Relaxed structures: RuNi

Films of RuNi with (10-10) faces were cut to different thicknesses. Each has the bulk's composition, and bare surfaces. Indices refer to the conventional cell of the ordered crystal (R-3m). On the cubic axes of the simpler crystal in which Ni and Ru aren't told apart, (10-10) is of the type {211}. The in-plane lattice was held at the bulk's, and all atoms relaxed.

The (10-10) surface of RuNi (R-3m), 3.8 Å film, relaxed in PBE (Quantum ESPRESSO):
10
Lattice="2.6188 0 0 0 12.6203 0 0 0 16.0242" pbc="T T F"
Ru 1.309 10.457 6.5
Ni 1.309 4.196 6.779
Ni 0 8.36 7.125
Ru 0 2.152 7.445
Ni 1.309 0 8.012
Ru 1.309 6.31 8.012
Ru 0 10.469 8.579
Ni 0 4.261 8.899
Ni 1.309 8.424 9.245
Ru 1.309 2.163 9.524

The (10-10) surface of RuNi (R-3m), 4.5 Å film, relaxed in PBE (Quantum ESPRESSO):
12
Lattice="2.6188 0 0 0 12.6203 0 0 0 16.7802" pbc="T T F"
Ru 1.309 10.375 6.64
Ni 1.309 4.231 6.838
Ru 0 2.167 7.34
Ni 0 8.324 7.285
Ni 1.309 0.017 7.753
Ru 1.309 6.313 8.019
Ru 0 10.514 8.761
Ni 0 4.189 9.027
Ru 1.309 2.039 9.44
Ni 1.309 8.503 9.495
Ni 0 12.597 9.942
Ru 0 6.452 10.14

The (10-10) surface of RuNi (R-3m), 5.3 Å film, relaxed in PBE (Quantum ESPRESSO):
14
Lattice="2.6188 0 0 0 12.6203 0 0 0 17.5362" pbc="T T F"
Ru 1.309 10.405 6.58
Ni 1.309 4.147 6.721
Ru 0 2.096 7.415
Ni 0 8.389 7.352
Ni 1.309 12.584 7.876
Ru 1.309 6.333 7.951
Ni 0 4.207 8.768
Ru 0 10.517 8.768
Ru 1.309 2.08 9.585
Ni 1.309 8.45 9.66
Ru 0 6.318 10.121
Ni 0 0.024 10.184
Ni 1.309 4.267 10.815
Ru 1.309 10.629 10.957

The (10-10) surface of RuNi (R-3m), 6.0 Å film, relaxed in PBE (Quantum ESPRESSO):
16
Lattice="2.6188 0 0 0 12.6203 0 0 0 18.2923" pbc="T T F"
Ru 1.309 10.388 6.609
Ni 1.309 4.208 6.704
Ru 0 2.14 7.278
Ni 0 8.381 7.371
Ni 1.309 -0.001 7.927
Ru 1.309 6.315 8.054
Ni 0 4.171 8.765
Ru 0 10.609 8.786
Ru 1.309 2.012 9.506
Ni 1.309 8.449 9.528
Ru 0 6.306 10.239
Ni 0 0.001 10.366
Ni 1.309 4.24 10.922
Ru 1.309 10.48 11.015
Ni 0 8.412 11.588
Ru 0 2.232 11.684
